Relaxed structures from a DFT study of interstitial Pd in SiC (F-43m)

They can include metastable forms and reference structures, such as a clean host or a free molecule. Learned potentials proposed many of the starting structures, and made any amorphous part.

A periodic cell (C36PdSi36, charge +2), relaxed in r2SCAN:
73
Lattice="0 -4.3567 8.7134 8.7134 0 4.3567 -4.3567 8.7134 0" pbc="T T T"
Si -0.057 0.085 0.087
C 1.107 1.128 1.128
C -1.097 3.248 1.086
Si 2.184 0.015 2.196
Si -0.004 2.182 2.184
Si -2.178 4.34 2.172
Si 2.129 4.295 2.161
Si 0.028 6.521 2.191
C 1.089 -1.092 3.246
C -1.077 1.058 3.229
C -1.087 5.439 3.246
C 3.273 1.088 3.268
C 1.079 3.246 3.261
C 3.204 5.394 3.261
C 1.096 7.62 3.267
Si 0.004 -0.014 4.337
Si 4.354 -0.007 4.348
Si 2.184 2.171 4.342
Si 4.356 4.345 4.342
Si 0.03 4.373 4.319
Si -2.176 6.539 4.32
Si 2.169 6.54 4.349
Si 6.52 2.163 4.361
C 3.269 -1.107 5.423
C 1.099 1.064 5.412
C 5.437 1.074 5.441
C -1.014 3.292 5.402
C 3.263 3.264 5.427
C 1.099 5.448 5.43
C -3.279 5.457 5.411
C 3.26 7.614 5.44
C 5.426 5.427 5.462
Si 0.002 -2.195 6.525
Si 2.168 -0.031 6.501
Si 6.52 -0.015 6.518
Si 0.087 2.167 6.507
Si 4.335 2.163 6.506
Si 2.187 4.359 6.514
Si -2.128 4.53 6.5
Si 0.021 6.538 6.496
Si 4.346 6.532 6.538
Pd -2.573 2.254 6.642
C 1.096 -1.122 7.609
C 5.45 -1.107 7.607
C -1.004 1.043 7.638
C 3.236 1.069 7.585
C 1.089 3.277 7.599
C 5.426 3.257 7.593
C 3.267 5.434 7.612
C -1.033 5.493 7.642
C -3.069 3.614 7.945
Si 4.281 -0.081 8.627
Si 6.531 2.153 8.57
Si 2.176 -2.185 8.715
Si 6.534 -2.203 8.694
Si 0.02 -0.053 8.716
Si 2.127 2.154 8.655
Si 4.356 4.343 8.692
Si 0.022 4.359 8.708
Si -2.129 2.156 8.898
C 5.417 0.934 9.646
C 3.202 3.267 9.746
C 5.451 -3.268 9.798
C 3.254 -1.109 9.797
C 7.644 -1.126 9.773
C 1.083 1.069 9.79
C -1.036 3.297 9.85
Si 4.034 1.948 10.655
Si 4.346 -2.199 10.88
Si 6.535 -0.151 10.867
Si 2.159 4.354 10.891
C 7.611 -3.269 11.969
C 5.431 -1.117 11.981

A periodic cell (C36PdSi36, charge +4), relaxed in r2SCAN:
73
Lattice="0 -4.3567 8.7134 8.7134 0 4.3567 -4.3567 8.7134 0" pbc="T T T"
C 1.085 1.069 1.085
C -1.106 3.255 1.077
Si 2.204 -0.017 2.128
Si 0.024 2.199 2.148
Si -2.181 4.387 2.121
Si 0.007 6.525 2.164
C 1.17 -1.193 3.17
C -1.092 1.067 3.232
C 1.09 3.261 3.239
C -1.086 5.415 3.245
C 3.238 1.056 3.264
C 3.255 5.438 3.256
C 1.076 7.617 3.256
Si 0.156 -0.18 4.172
Si 4.343 -0.024 4.348
Si 2.175 2.197 4.303
Si 0.033 4.359 4.304
Si -2.144 6.481 4.347
Si 2.156 6.534 4.339
Si 8.693 0.003 4.36
Si 6.526 2.125 4.392
Si 4.297 4.353 4.371
C 3.25 -1.108 5.431
Pd -1.097 1.079 5.435
C 1.102 1.076 5.438
C -1.095 3.278 5.434
C 3.215 3.261 5.441
C -3.275 5.44 5.43
C 1.073 5.437 5.434
C 5.434 5.439 5.396
C 3.254 7.62 5.439
C 5.422 1.066 5.457
Si 6.482 -0.052 6.513
Si 4.299 2.162 6.487
Si 2.189 4.395 6.523
Si -0.022 6.515 6.518
Si 4.34 6.505 6.48
Si 0.017 -2.204 6.568
Si 2.188 -0.052 6.557
Si -2.22 4.366 6.562
Si 0.166 2.334 6.697
C 5.343 3.35 7.521
C 1.091 -1.112 7.625
C 5.417 -1.108 7.61
C -1.087 1.088 7.634
C 3.253 1.087 7.617
C -3.285 3.276 7.626
C -1.093 5.43 7.618
C 3.258 5.474 7.612
C 1.172 3.351 7.702
Si 6.349 2.344 8.537
Si 2.177 -2.198 8.713
Si 6.481 -2.192 8.676
Si 0.031 -0.042 8.722
Si 4.325 -0.046 8.674
Si -2.217 2.213 8.708
Si 2.211 2.169 8.749
Si -0.003 4.385 8.737
Si 4.308 4.397 8.712
C 5.439 -3.261 9.816
C 3.266 -1.102 9.799
C 7.609 -1.117 9.797
C 1.087 1.083 9.785
C 5.408 1.081 9.797
C -1.073 3.25 9.771
C 3.276 3.272 9.806
Si 4.309 -2.222 10.888
Si 2.18 0 10.87
Si 4.332 2.211 10.924
Si 2.166 4.353 10.898
Si 6.349 -0.177 11.054
C 7.607 -3.272 11.979
C 5.346 -1.187 12.069

A periodic cell (C36PdSi36), relaxed in r2SCAN:
73
Lattice="0 -4.3567 8.7134 8.7134 0 4.3567 -4.3567 8.7134 0" pbc="T T T"
C 1.096 1.094 1.101
C -1.075 3.238 1.11
Si 2.185 0.004 2.176
Si 0.023 2.169 2.185
Si -2.161 4.351 2.17
Si 0.034 6.537 2.165
C 1.095 -1.093 3.249
C -1.07 1.055 3.235
C 1.121 3.259 3.241
C -1.068 5.461 3.229
C 3.279 1.076 3.259
C 3.254 5.425 3.28
C 1.11 7.624 3.262
Si 0.003 -0.014 4.343
Si 4.367 -0.01 4.348
Si 2.197 2.171 4.332
Si 0.064 4.397 4.294
Si -2.164 6.536 4.322
Si 8.674 0.043 4.4
Si 6.532 2.174 4.37
Si 4.362 4.352 4.351
Si 2.193 6.544 4.36
C -0.964 3.365 5.306
C 3.28 -1.111 5.426
C 1.123 1.053 5.408
C 5.446 1.075 5.447
C 3.268 3.259 5.429
C -3.274 5.464 5.409
C 1.119 5.456 5.426
C 5.434 5.425 5.464
C 3.257 7.624 5.456
Si 0.005 -2.189 6.532
Si 2.186 -0.035 6.515
Si 6.525 -0.023 6.532
Pd -2.155 2.183 6.532
Si 0.146 2.165 6.515
Si 4.344 2.164 6.515
Si 2.197 4.362 6.515
Si -2.168 4.482 6.516
Si 0.021 6.52 6.508
Si 4.35 6.535 6.534
C 1.118 -1.132 7.619
C 5.442 -1.12 7.6
C 3.251 1.068 7.591
C 1.126 3.274 7.622
C 5.43 3.271 7.587
C 3.273 5.438 7.613
C -1.056 5.454 7.624
C -0.969 0.956 7.726
C -3.382 3.369 7.726
Si 6.54 2.167 8.572
Si 2.19 -2.206 8.715
Si 6.533 -2.198 8.691
Si 4.319 -0.058 8.66
Si 2.19 2.161 8.7
Si 0.013 4.348 8.697
Si 4.362 4.351 8.699
Si 0.06 -0.061 8.753
Si -2.169 2.172 8.839
C 5.338 0.973 9.69
C 5.448 -3.272 9.791
C 3.265 -1.121 9.788
C 7.641 -1.127 9.772
C 1.128 1.074 9.811
C -1.057 3.283 9.815
C 3.251 3.281 9.779
Si 4.353 -2.197 10.879
Si 6.538 -0.141 10.885
Si 2.205 -0.022 10.881
Si 4.236 2.177 10.888
Si 2.179 4.37 10.887
C 7.608 -3.249 11.982
C 5.426 -1.123 11.994

A periodic cell (C36PdSi36, charge +1, atomic moments summing to 0.6 μB), relaxed in r2SCAN:
73
Lattice="0 -4.3567 8.7134 8.7134 0 4.3567 -4.3567 8.7134 0" pbc="T T T"
Si -0.049 0.079 0.083
C 1.095 1.131 1.131
C -1.095 3.249 1.089
Si 2.181 0.015 2.191
Si -0.001 2.182 2.188
Si -2.178 4.345 2.169
Si 2.139 4.3 2.162
Si 0.028 6.528 2.193
C 1.09 -1.096 3.248
C -1.079 1.059 3.229
C -1.086 5.439 3.248
C 3.273 1.088 3.266
C 1.08 3.25 3.26
C 3.201 5.397 3.264
C 1.099 7.619 3.272
Si 0.002 -0.013 4.334
Si 4.354 -0.007 4.348
Si 2.183 2.172 4.341
Si 0.028 4.371 4.324
Si 4.358 4.353 4.339
Si -2.176 6.535 4.326
Si 6.522 2.166 4.36
Si 2.172 6.539 4.354
C 3.268 -1.109 5.424
C 1.097 1.065 5.412
C 5.438 1.074 5.441
C -1.018 3.297 5.389
C 3.265 3.264 5.426
C 1.1 5.445 5.427
C -3.277 5.452 5.419
C 3.257 7.613 5.442
C 5.431 5.433 5.458
Si 0 -2.194 6.527
Si 2.166 -0.029 6.502
Si 6.523 -0.018 6.52
Si 0.076 2.167 6.506
Si 4.337 2.162 6.508
Si 2.185 4.357 6.513
Si -2.133 4.515 6.526
Si 0.022 6.532 6.5
Si 4.346 6.533 6.534
Pd -2.563 2.237 6.618
C 1.095 -1.12 7.611
C 5.448 -1.12 7.586
C -1.004 1.033 7.647
C 3.236 1.066 7.582
C 1.085 3.275 7.601
C 5.426 3.259 7.593
C 3.267 5.431 7.612
C -1.035 5.494 7.635
C -3.087 3.601 7.947
Si 4.295 -0.088 8.623
Si 6.534 2.156 8.58
Si 2.174 -2.189 8.716
Si 6.532 -2.198 8.689
Si 0.019 -0.045 8.719
Si 2.131 2.153 8.658
Si 4.356 4.342 8.699
Si 0.016 4.363 8.709
Si -2.13 2.182 8.884
C 5.402 0.916 9.621
C 3.195 3.27 9.747
C 5.452 -3.265 9.797
C 3.251 -1.114 9.792
C 7.643 -1.126 9.769
C 1.089 1.069 9.797
C -1.03 3.293 9.855
Si 4.051 1.959 10.664
Si 4.347 -2.193 10.879
Si 6.541 -0.136 10.868
Si 2.16 4.359 10.894
C 7.608 -3.267 11.974
C 5.432 -1.113 11.981

A periodic cell (C36PdSi36, charge +3, atomic moments summing to 0.7 μB), relaxed in r2SCAN:
73
Lattice="0 -4.3567 8.7134 8.7134 0 4.3567 -4.3567 8.7134 0" pbc="T T T"
C 1.089 1.071 1.073
C -1.106 3.256 1.076
Si 2.202 -0.009 2.132
Si 0.016 2.187 2.134
Si -2.183 4.381 2.126
Si 0.006 6.525 2.168
C 1.165 -1.185 3.173
C -1.1 1.07 3.173
C 1.086 3.251 3.237
C -1.086 5.414 3.248
C 3.24 1.061 3.258
C 3.255 5.435 3.259
C 1.077 7.616 3.257
Si 0.15 -0.15 4.165
Si 4.339 -0.022 4.342
Si 2.176 2.191 4.312
Si 0.027 4.344 4.309
Si -2.148 6.485 4.348
Si 2.157 6.527 4.338
Si 8.697 -0.003 4.353
Si 6.524 2.132 4.387
Si 4.302 4.355 4.373
C 3.253 -1.11 5.43
Pd -1.098 1.079 5.436
C 1.129 1.079 5.439
C 5.414 1.067 5.443
C -1.097 3.267 5.435
C 3.218 3.265 5.44
C -3.276 5.438 5.432
C 1.074 5.431 5.433
C 5.427 5.438 5.409
C 3.253 7.611 5.428
Si 2.188 -0.042 6.548
Si 6.49 -0.043 6.494
Si 4.3 2.162 6.487
Si 2.187 4.39 6.528
Si -0.019 6.514 6.516
Si 4.34 6.508 6.485
Si 0.016 -2.192 6.563
Si -2.216 4.354 6.557
Si 0.157 2.305 6.709
C 5.345 3.344 7.527
C 1.088 -1.101 7.627
C 5.42 -1.101 7.604
C 3.253 1.086 7.617
C -3.281 3.263 7.627
C -1.091 5.428 7.614
C 3.255 5.476 7.615
C -1.089 1.088 7.695
C 1.167 3.345 7.702
Si 6.358 2.307 8.522
Si 2.177 -2.197 8.704
Si 6.485 -2.179 8.681
Si 0.023 -0.029 8.736
Si 4.324 -0.038 8.68
Si -2.207 2.205 8.727
Si 2.211 2.168 8.75
Si -0.002 4.384 8.739
Si 4.31 4.392 8.711
C 5.44 -3.256 9.815
C 3.263 -1.106 9.796
C 7.612 -1.107 9.797
C 1.095 1.083 9.798
C 5.381 1.079 9.798
C -1.073 3.26 9.784
C 3.273 3.275 9.809
Si 4.312 -2.216 10.887
Si 2.18 -0.007 10.876
Si 4.329 2.201 10.917
Si 2.166 4.355 10.896
Si 6.361 -0.145 11.065
C 7.609 -3.269 11.977
C 5.349 -1.179 12.062

A periodic cell (C36PdSi36, charge +2), relaxed in r2SCAN:
73
Lattice="0 -4.3567 8.7134 8.7134 0 4.3567 -4.3567 8.7134 0" pbc="T T T"
C 1.042 1.086 1.109
C -1.105 3.282 1.083
Si 2.152 0.009 2.181
Si -0.013 2.215 2.176
Si -2.201 4.364 2.164
Si 2.104 4.404 2.22
Si -0.036 6.549 2.188
C 1.04 -1.073 3.244
C -1.072 1.144 3.282
C 3.24 1.094 3.272
C 1.06 3.267 3.266
C -1.123 5.449 3.262
C 3.24 5.461 3.269
C 1.065 7.63 3.267
Si 4.342 0.012 4.339
Si -2.184 2.201 4.346
Si 6.526 2.204 4.347
Si -0.039 4.326 4.315
Si -2.254 6.538 4.301
Si 2.153 6.552 4.339
Si -0.002 0.022 4.36
Si 2.156 2.189 4.359
Si 4.333 4.376 4.356
C 3.189 -1.066 5.375
C 1.075 1.105 5.448
C 5.425 1.108 5.431
C -1.11 3.277 5.441
C 3.245 3.281 5.431
C -3.298 5.446 5.435
C 1.075 5.416 5.389
C 5.429 5.453 5.433
C 3.275 7.62 5.397
Si -0.232 6.353 6.226
Si 6.649 0.119 6.424
Si 2.147 0.015 6.537
Si -0.025 2.185 6.527
Si 4.343 2.212 6.518
Si -2.245 4.322 6.5
Si 2.158 4.353 6.53
Si 4.346 6.538 6.511
Si 0.007 -2.173 6.562
C 1.065 -1.061 7.636
C 6.033 -1.044 7.612
C -1.111 1.112 7.624
C 3.204 1.169 7.604
C -3.283 3.278 7.629
C 1.052 3.288 7.611
C 5.446 3.258 7.613
C -1.204 5.375 7.628
C 3.31 5.388 7.595
Pd 4.444 -1.773 8.291
Si 2.029 -2.172 8.734
Si -0.034 0.031 8.716
Si -2.199 2.185 8.715
Si 2.117 2.232 8.72
Si -0.024 4.298 8.73
Si 4.364 4.321 8.701
Si 6.769 -2.249 8.787
Si 4.152 0.307 8.888
C 5.465 -3.282 9.834
C 1.054 1.116 9.806
C 5.45 1.15 9.836
C -1.124 3.272 9.816
C 3.251 3.272 9.806
C 3.182 -1.06 9.893
C 7.67 -1.058 9.862
Si 6.525 0.014 10.906
Si 4.326 2.213 10.926
Si 2.178 4.352 10.916
Si 4.351 -2.17 10.972
C 7.617 -3.257 11.987
C 5.435 -1.063 11.989
Si 8.708 -4.349 13.051

A periodic cell (C72PdSi72, charge +2), relaxed in r2SCAN:
145
Lattice="-8.7134 -6.535 6.535 -8.7134 -6.535 -6.535 8.7134 -6.535 6.535" pbc="T T T"
Si -6.525 -6.543 -4.363
C -9.804 -9.793 -3.269
C -7.644 -7.621 -3.293
C -5.444 -5.444 -3.274
Si -10.892 -8.706 -2.177
Si -6.587 -8.725 -2.239
Si -8.712 -6.541 -2.177
Si -4.352 -6.528 -2.206
Si -13.078 -10.839 -2.133
C -3.248 -9.847 -1.153
C -5.501 -7.612 -1.166
C -14.161 -11.974 -1.086
C -9.807 -11.978 -1.088
C -11.978 -9.781 -1.071
C -7.641 -9.805 -1.104
C -9.805 -7.623 -1.091
C -3.27 -5.441 -1.097
Si -4.562 -8.914 -0.322
Si -2.041 -6.43 -0.105
Si -13.071 -13.063 0.007
Si -0.012 -13.071 0.008
Si -10.895 -10.888 0.003
Si -6.596 -10.942 -0.037
Si -2.173 -10.912 0.001
Si -8.734 -8.719 -0.013
Si -6.55 -6.537 0
Si -4.351 -4.331 -0.009
Si -2.186 -2.173 -0.006
C -9.814 -14.157 1.088
C -11.985 -11.974 1.087
C -7.644 -11.997 1.089
C -3.263 -11.995 1.082
C 1.108 -12.001 1.083
C -5.526 -9.89 1.08
C -1.018 -9.872 1.07
C -9.805 -9.803 1.089
C -7.65 -7.618 1.081
C -2.655 -7.607 1.079
C 1.083 -7.626 1.088
C -5.499 -5.372 1.075
C -1.048 -5.396 1.1
C -3.27 -3.261 1.088
C 1.097 -3.255 1.089
C -1.101 -1.09 1.084
Pd -4.259 -8.301 1.757
Si -8.724 -15.238 2.172
Si -4.356 -15.241 2.18
Si -10.9 -13.067 2.171
Si -6.535 -13.079 2.169
Si -2.174 -13.08 2.185
Si -4.348 -10.973 2.192
Si -13.074 -10.885 2.173
Si -8.735 -10.905 2.174
Si 0.043 -10.939 2.187
Si -10.896 -8.712 2.175
Si -6.679 -8.728 2.191
Si 2.176 -8.717 2.179
Si 0.023 -6.525 2.183
Si 2.177 -4.36 2.168
Si -2.169 -4.324 2.171
Si -0.012 -2.174 2.165
Si -1.924 -8.8 2.264
Si -4.558 -6.219 2.373
C -5.45 -16.328 3.27
C -11.984 -14.16 3.258
C -7.617 -14.161 3.253
C -3.27 -14.159 3.271
C -9.813 -11.984 3.264
C -5.454 -11.996 3.278
C -1.08 -11.992 3.271
C -11.985 -9.798 3.26
C -7.658 -9.826 3.29
C -3.23 -9.834 3.298
C 1.095 -9.812 3.274
C -9.804 -7.626 3.266
C -1.015 -7.607 3.336
C 3.263 -7.627 3.261
C -3.247 -5.386 3.308
C 1.096 -5.439 3.268
C 3.264 -3.273 3.255
C -5.522 -7.617 3.353
Si -10.883 -15.244 4.321
Si -8.69 -13.063 4.323
Si -10.897 -10.877 4.34
Si 4.353 -8.711 4.347
Si 2.178 -6.543 4.348
Si -0.013 -4.361 4.345
Si 4.349 -4.406 4.301
Si -8.727 -17.418 4.358
Si -6.537 -15.241 4.357
Si -4.357 -13.08 4.369
Si -6.536 -10.9 4.363
Si -2.155 -10.922 4.386
Si 2.186 -10.896 4.358
Si -8.736 -8.711 4.369
Si -4.347 -8.728 4.436
Si 0.044 -8.725 4.402
Si -6.596 -6.501 4.405
Si -2.171 -6.539 4.374
C -7.619 -16.341 5.436
C -9.763 -14.173 5.395
C -5.452 -14.16 5.45
C -7.626 -11.98 5.443
C 1.092 -11.985 5.447
C -9.812 -9.802 5.447
C 3.27 -9.8 5.441
C 5.442 -7.625 5.436
C 3.264 -5.452 5.436
C -3.267 -11.992 5.454
C -5.453 -9.816 5.459
C -1.08 -9.808 5.455
C -7.644 -7.627 5.46
C -3.262 -7.619 5.458
C 1.109 -7.62 5.464
Si -6.537 -17.421 6.54
Si -8.692 -15.255 6.523
Si -4.362 -15.239 6.545
Si -6.539 -13.072 6.534
Si -2.179 -13.076 6.54
Si -8.689 -10.86 6.526
Si -4.356 -10.906 6.543
Si 0.001 -10.896 6.539
Si -6.534 -8.707 6.541
Si -2.173 -8.721 6.542
Si 2.189 -8.71 6.539
Si -0.011 -6.546 6.533
Si 4.356 -6.544 6.524
C -5.451 -16.335 7.623
C -3.268 -14.162 7.624
C -5.451 -11.988 7.622
C -1.091 -11.981 7.621
C -3.269 -9.808 7.621
C 1.071 -9.779 7.617
C -5.438 -7.626 7.621
C 3.275 -7.622 7.623
Si -4.361 -13.083 8.701
Si -0.02 -13.06 8.717
Si -2.179 -10.896 8.704
Si 2.127 -10.834 8.722
Si -4.355 -8.718 8.704
C -3.264 -12.002 9.778
C 1.074 -11.969 9.803
C -1.09 -9.803 9.79
Si -2.181 -13.076 10.885
C -1.094 -11.985 11.976

A periodic cell (C72PdSi72), relaxed in r2SCAN:
145
Lattice="-8.7134 -6.535 6.535 -8.7134 -6.535 -6.535 8.7134 -6.535 6.535" pbc="T T T"
C -9.823 -7.616 -5.418
Si -8.725 -8.706 -4.34
Si -6.539 -6.515 -4.341
C -9.798 -9.799 -3.259
C -7.62 -7.621 -3.265
C -5.445 -5.435 -3.261
Si -13.056 -10.877 -2.187
Si -10.89 -8.715 -2.177
Si -6.534 -8.715 -2.178
Si -8.711 -6.536 -2.177
Si -4.359 -6.534 -2.18
C -14.14 -11.944 -1.068
C -11.983 -9.797 -1.092
C -7.619 -9.807 -1.089
C -3.269 -9.797 -1.096
C -9.799 -7.63 -1.095
C -5.448 -7.621 -1.091
C -3.269 -5.45 -1.095
Si -13.069 -13.068 0.003
Si -10.902 -10.896 -0.013
Si -6.536 -10.914 -0.015
Si -2.19 -10.878 0.002
Si -8.725 -8.723 -0.014
Si -4.343 -8.705 -0.016
Si -6.531 -6.515 -0.016
Si -2.165 -6.532 -0.014
Si 0.001 -4.362 0.005
Si -4.35 -4.342 -0.014
Si -2.185 -2.172 0.018
Si -0.048 -13.018 0.053
C -14.141 -14.14 1.126
C -11.984 -11.982 1.089
C -7.628 -12.009 1.064
C -3.269 -11.981 1.09
C 1.084 -11.953 1.116
C -9.822 -9.812 1.065
C -5.425 -9.824 1.053
C -1.087 -9.798 1.085
C -7.642 -7.604 1.053
C -3.244 -7.616 1.061
C 1.088 -7.632 1.1
C -5.438 -5.418 1.06
C -1.085 -5.447 1.089
C -3.267 -3.264 1.093
C 1.07 -3.291 1.128
Si -6.531 -8.712 2.036
Si -8.758 -10.943 2.128
Si -4.306 -6.482 2.124
Si -13.056 -15.258 2.193
Si -10.902 -13.084 2.175
Si -6.536 -13.087 2.158
Si -2.191 -13.069 2.193
Si -13.068 -10.889 2.18
Si -4.355 -10.897 2.175
Si -0.006 -10.878 2.192
Si -10.899 -8.722 2.162
Si -2.169 -8.706 2.16
Si 2.179 -8.712 2.19
Si 0 -6.537 2.182
Si 2.184 -4.379 2.195
Si -2.164 -4.344 2.177
C -5.333 -7.513 3.145
C -5.426 -12.019 3.248
C -7.73 -9.912 3.159
C -3.232 -9.825 3.246
C -9.833 -7.605 3.247
C -9.799 -16.331 3.271
C -11.983 -14.163 3.273
C -7.62 -14.162 3.264
C -3.27 -14.167 3.273
C -9.823 -12.007 3.259
C -1.087 -11.985 3.272
C -11.975 -9.804 3.267
C 1.085 -9.795 3.274
C -1.093 -7.624 3.266
C 3.274 -7.632 3.276
C 1.09 -5.458 3.277
C -3.244 -5.421 3.259
C 3.266 -3.271 3.27
Si -8.724 -13.086 4.347
Si -10.9 -10.909 4.349
Si -2.168 -6.519 4.349
Si -8.726 -17.411 4.365
Si -10.891 -15.248 4.355
Si -6.534 -15.249 4.356
Si -4.343 -13.087 4.367
Si -6.532 -11.035 4.359
Si -2.169 -10.911 4.365
Si 2.178 -10.88 4.356
Si -8.851 -8.714 4.359
Pd -6.522 -8.704 4.363
Si -4.211 -8.715 4.355
Si -0.004 -8.714 4.357
Si 4.364 -8.713 4.357
Si 2.18 -6.547 4.358
Si -6.535 -6.39 4.355
Si 0.004 -4.358 4.357
Si 4.356 -4.358 4.358
C -7.621 -16.335 5.449
C -9.8 -14.165 5.44
C 1.089 -11.971 5.437
C -1.093 -9.805 5.446
C 3.274 -9.796 5.437
C 1.086 -7.633 5.438
C 5.454 -7.624 5.447
C 3.271 -5.458 5.439
C -1.085 -5.444 5.442
C -9.823 -18.489 5.455
C -5.449 -14.162 5.45
C -7.642 -12.018 5.467
C -3.245 -12.009 5.456
C -9.834 -9.825 5.467
C -3.234 -7.604 5.467
C -5.337 -9.923 5.56
C -7.743 -7.518 5.559
Si -8.71 -15.247 6.535
Si -4.358 -15.25 6.536
Si -2.165 -13.085 6.539
Si 0 -10.891 6.532
Si 2.18 -8.715 6.524
Si -0.003 -6.55 6.522
Si 4.361 -6.539 6.533
Si -6.539 -17.41 6.555
Si -6.53 -13.086 6.556
Si -4.307 -10.945 6.588
Si -2.168 -8.723 6.552
Si -6.537 -8.717 6.681
C -5.445 -16.329 7.635
C -3.269 -14.165 7.622
C -1.084 -11.983 7.625
C 1.089 -9.796 7.612
C -1.086 -7.63 7.627
C 3.271 -7.633 7.613
C -5.438 -12.01 7.653
C -3.244 -9.812 7.65
Si -4.35 -13.085 8.729
Si 0.001 -13.068 8.71
Si -2.164 -10.895 8.726
Si 2.183 -10.877 8.692
Si 0.005 -8.715 8.711
Si 4.356 -8.714 8.713
C -3.267 -11.978 9.808
C 1.07 -11.944 9.781
C 3.265 -9.803 9.799
Si -2.185 -13.053 10.9

A periodic cell (C72PdSi72, charge +1, atomic moments summing to 0.6 μB), relaxed in r2SCAN:
145
Lattice="-8.7134 -6.535 6.535 -8.7134 -6.535 -6.535 8.7134 -6.535 6.535" pbc="T T T"
C -9.817 -7.622 -5.436
Si -8.723 -8.703 -4.343
Si -6.534 -6.508 -4.326
C -9.8 -9.799 -3.265
C -5.448 -9.807 -3.261
C -7.623 -7.621 -3.264
C -5.441 -5.436 -3.249
Si -13.042 -10.856 -2.192
Si -10.884 -8.706 -2.182
Si -6.538 -8.716 -2.176
Si -4.366 -6.544 -2.169
C -14.099 -11.91 -1.06
C -11.975 -9.782 -1.098
C -7.626 -9.809 -1.092
C -3.267 -9.802 -1.093
C -9.796 -7.622 -1.096
C -5.454 -7.629 -1.086
C -3.285 -5.467 -1.077
Si -13.051 -13.057 0.013
Si -10.906 -10.895 -0.022
Si -6.538 -10.911 -0.018
Si -2.186 -10.881 0.003
Si -8.723 -8.721 -0.017
Si -4.344 -8.711 -0.013
Si 0.005 -8.714 0.007
Si -6.536 -6.523 -0.011
Si -2.168 -6.538 -0.001
Si -4.361 -4.351 -0.001
Si -2.198 -2.168 0.006
Si -0.046 -12.975 0.096
C -11.975 -11.976 1.095
C -7.631 -12.016 1.054
C -3.267 -11.982 1.085
C -9.828 -9.811 1.059
C -5.425 -9.824 1.059
C -1.088 -9.798 1.091
C -7.636 -7.618 1.067
C -3.257 -7.622 1.078
C 1.091 -7.626 1.096
C -5.449 -5.436 1.082
C -1.081 -5.441 1.084
C -3.268 -3.267 1.089
C 1.076 -3.276 1.118
C -14.1 -14.128 1.162
C 1.093 -11.919 1.152
Si -8.774 -10.971 2.098
Si -10.947 -8.725 2.125
Si -6.523 -8.721 2.052
Si -4.326 -6.506 2.149
Si -13.04 -15.258 2.216
Si -10.905 -13.088 2.18
Si -6.54 -13.087 2.16
Si -2.188 -13.066 2.187
Si -13.078 -10.893 2.179
Si -4.347 -10.898 2.171
Si -0.004 -10.858 2.213
Si -2.17 -8.708 2.171
Si 2.179 -8.708 2.189
Si -8.709 -6.538 2.175
Si 0.001 -6.536 2.179
Si 2.178 -4.371 2.195
Si -2.167 -4.348 2.173
C -7.661 -9.964 3.101
C -5.425 -12.011 3.245
C -9.876 -7.613 3.217
C -5.368 -7.585 3.223
C -9.799 -16.333 3.273
C -11.974 -14.165 3.291
C -7.627 -14.161 3.261
C -3.266 -14.165 3.266
C -9.825 -12.006 3.262
C -1.09 -11.979 3.271
C -11.99 -9.808 3.262
C -3.249 -9.815 3.254
C 1.091 -9.784 3.287
C -1.091 -7.621 3.267
C 3.271 -7.625 3.271
C 1.088 -5.453 3.273
C -3.255 -5.429 3.26
Si -9.029 -8.932 4.133
Si -6.521 -11.019 4.349
Si -10.947 -10.944 4.347
Si -2.174 -6.526 4.349
Si -8.72 -17.414 4.365
Si -10.883 -15.25 4.366
Si -6.539 -15.247 4.352
Si -8.722 -13.085 4.351
Si -4.344 -13.084 4.356
Si 0.003 -13.063 4.357
Si -2.172 -10.9 4.361
Si 2.178 -10.882 4.364
Si -4.271 -8.714 4.354
Si -0.004 -8.71 4.36
Si 4.353 -8.713 4.358
Si 2.177 -6.542 4.356
Si -6.485 -6.351 4.362
Si -0.002 -4.361 4.355
Si 4.357 -4.36 4.357
Pd -6.923 -8.631 4.45
C -9.816 -18.504 5.448
C -7.621 -16.336 5.45
C -5.452 -14.158 5.438
C -3.258 -11.993 5.447
C 1.087 -11.973 5.445
C -1.095 -9.802 5.448
C 3.269 -9.797 5.447
C 1.087 -7.63 5.438
C 5.442 -7.622 5.445
C 3.269 -5.453 5.439
C -1.093 -5.448 5.44
C -9.794 -14.164 5.45
C -7.635 -12.001 5.454
C -9.875 -9.849 5.454
C -5.363 -9.846 5.486
C -3.254 -7.611 5.456
C -7.431 -7.276 5.791
Si -4.366 -15.242 6.523
Si -6.534 -13.081 6.545
Si -2.169 -13.074 6.53
Si -8.71 -10.891 6.53
Si -0.003 -10.889 6.535
Si -2.176 -8.718 6.543
Si 2.175 -8.712 6.529
Si -0.008 -6.556 6.515
Si 4.353 -6.535 6.534
Si -6.533 -17.4 6.561
Si -4.325 -10.921 6.564
Si -6.484 -8.707 6.723
C -5.441 -16.322 7.633
C -3.287 -14.151 7.602
C -5.449 -11.987 7.633
C -1.085 -11.986 7.628
C -3.256 -9.807 7.641
C 1.085 -9.796 7.617
C -1.095 -7.628 7.623
C 3.268 -7.629 7.616
Si -4.36 -13.072 8.718
Si -2.166 -10.893 8.722
Si 2.176 -10.875 8.697
Si -0.004 -8.713 8.709
Si 4.356 -8.712 8.708
C -3.267 -11.978 9.801
C 1.077 -11.954 9.793
C 3.266 -9.796 9.796
Si -2.199 -13.061 10.901
